Crystal record: Ti3Fe2Pt (P4/mmm)

Ti3Fe2Pt was built from Ti3Fe2Pd (P4/mmm) by replacing Pd by Pt.

How was it computed?
VASP relaxed the cell in r2SCAN, with PBE PAW potentials (Ti_sv, Fe, Pt), a 450 eV cutoff, Gaussian smearing of 0.1 eV. That geometry also served for the hybrid HSE06 (VASP). A copy was also relaxed with PBEsol (VASP).

Computing times, on virtual CPUs of a shared Intel Xeon server
Method | k-points | One run
r2SCAN (VASP) | 12×12×4 | not given
r2SCAN (GPAW) | 12×12×4 | 2 min on 4 CPUs
PBEsol (VASP) | 12×12×4 | not given
OFR2 (VASP) | 12×12×4 | not given
rSCAN (GPAW) | 12×12×4 | 2 min on 4 CPUs
HSE06 (VASP) | 10×10×4 | not given
One run is the wall time to compute the 6-atom cell from scratch, at fixed geometry with those k-points, plus any analysis of its bands, orbitals and charges, which differs between methods. HSE06 (VASP) takes its exact exchange from every second k-point along each axis.

The properties listed below are for a state with no moment on Fe. HSE06 tends to make a metal's bands too wide and its moments too large, so a GGA is often nearer to measurement. The density of states is a broadened average over interpolated bands, and can be 20% or more from the value at the Fermi level itself.

Where are the atoms?
data_Ti3Fe2Pt
_symmetry_space_group_name_H-M 'P4/mmm'
_symmetry_Int_Tables_number 123
_cell_length_a 2.888
_cell_length_b 2.888
_cell_length_c 9.816
_cell_angle_alpha 90
_cell_angle_beta 90
_cell_angle_gamma 90
loop_
_atom_site_label
_atom_site_fract_x
_atom_site_fract_y
_atom_site_fract_z
Ti1 0 0 0
Ti2 0 0 0.306
Fe1 0.5 0.5 0.1528
Pt1 0.5 0.5 0.5

What does the calculation predict?
Property | Method and value
Formation energy (eV/atom) | r2SCAN gives −0.440, PBEsol gives −0.594
Volume per atom (Å³) | r2SCAN gives 13.65, PBEsol gives 13.30
Bulk modulus (GPa) | r2SCAN gives 205, PBEsol gives 209
Density of states at E_F (states/eV per atom) | r2SCAN gives 0.59, HSE06 gives 0.34, PBEsol gives 0.65
Shear modulus (GPa) | r2SCAN gives 88, PBEsol gives 82
Debye temperature from elasticity (K) | r2SCAN gives 433, PBEsol gives 416

It has no band gap in r2SCAN, and the states at the Fermi level are mainly Ti d and Fe d. It has none in HSE06 either. The force field EAM disagrees on the shear modulus, giving 38 GPa.

What is known of its stability?
At 0 K, PBEsol finds no imaginary vibration at the zone centre.